Relaxed structures: Fe2B

In Fe2B, one Fe atom in 16 was replaced by Ti or Pd. All runs used one cell of 24 atoms, in which the atoms and the lattice relaxed.

Ti substituting for Fe in Fe2B (I4/mcm), 1 in 16, spin-polarized, relaxed in PBEsol:
{"group": "Imm2", "cell": {"a": 7.122, "b": 8.382, "c": 7.041}, "sites": [["B", "8e", 0.2398, 0.1372, 0.7524], ["B", "8e", 0.2496, 0.1246, 0.2519], ["Fe", "2a", 0, 0, 0.1667], ["Fe", "2a", 0, 0, 0.835], ["Fe", "2b", 0, 0.5, 0.822], ["Fe", "4c", 0.1657, 0, 0.5039], ["Fe", "4c", 0.1667, 0.5, 0.4943], ["Fe", "4d", 0, 0.2504, 0.3349], ["Fe", "4d", 0, 0.2523, 0.6636], ["Fe", "8e", 0.166, 0.2487, 0.0028], ["Ti", "2b", 0, 0.5, 0.1544]]}

Ti substituting for Fe in Fe2B (I4/mcm), 1 in 16, spin-polarized, relaxed in r2SCAN (doubtful):
{"group": "Imm2", "cell": {"a": 7.265, "b": 8.518, "c": 7.189}, "sites": [["B", "8e", 0.2414, 0.1366, 0.7523], ["B", "8e", 0.2496, 0.1236, 0.2511], ["Fe", "2a", 0, 0, 0.1676], ["Fe", "2a", 0, 0, 0.8332], ["Fe", "2b", 0, 0.5, 0.8221], ["Fe", "4c", 0.1654, 0, 0.5027], ["Fe", "4c", 0.1694, 0.5, 0.4954], ["Fe", "4d", 0, 0.2482, 0.3335], ["Fe", "4d", 0, 0.2522, 0.6661], ["Fe", "8e", 0.168, 0.2494, 0.0025], ["Ti", "2b", 0, 0.5, 0.1577]]}

Pd substituting for Fe in Fe2B (I4/mcm), 1 in 16, spin-polarized, relaxed in PBEsol:
{"group": "Imm2", "cell": {"a": 7.091, "b": 8.416, "c": 7.108}, "sites": [["B", "8e", 0.2434, 0.1345, 0.7521], ["B", "8e", 0.2496, 0.1274, 0.2497], ["Fe", "2a", 0, 0, 0.1646], ["Fe", "2a", 0, 0, 0.8331], ["Fe", "2b", 0, 0.5, 0.8218], ["Fe", "4c", 0.1642, 0, 0.4991], ["Fe", "4c", 0.1686, 0.5, 0.5026], ["Fe", "4d", 0, 0.243, 0.339], ["Fe", "4d", 0, 0.2502, 0.6648], ["Fe", "8e", 0.166, 0.2492, 0.9992], ["Pd", "2b", 0, 0.5, 0.1656]]}

Pd substituting for Fe in Fe2B (I4/mcm), 1 in 16, spin-polarized, relaxed in r2SCAN (doubtful):
{"group": "Imm2", "cell": {"a": 7.243, "b": 8.526, "c": 7.253}, "sites": [["B", "8e", 0.2457, 0.1363, 0.7516], ["B", "8e", 0.2497, 0.1277, 0.2496], ["Fe", "2a", 0, 0, 0.1641], ["Fe", "2a", 0, 0, 0.8298], ["Fe", "2b", 0, 0.5, 0.8256], ["Fe", "4c", 0.1661, 0, 0.4984], ["Fe", "4c", 0.1694, 0.5, 0.5028], ["Fe", "4d", 0, 0.2424, 0.3379], ["Fe", "4d", 0, 0.2512, 0.6662], ["Fe", "8e", 0.1669, 0.2498, 0.9989], ["Pd", "2b", 0, 0.5, 0.1692]]}
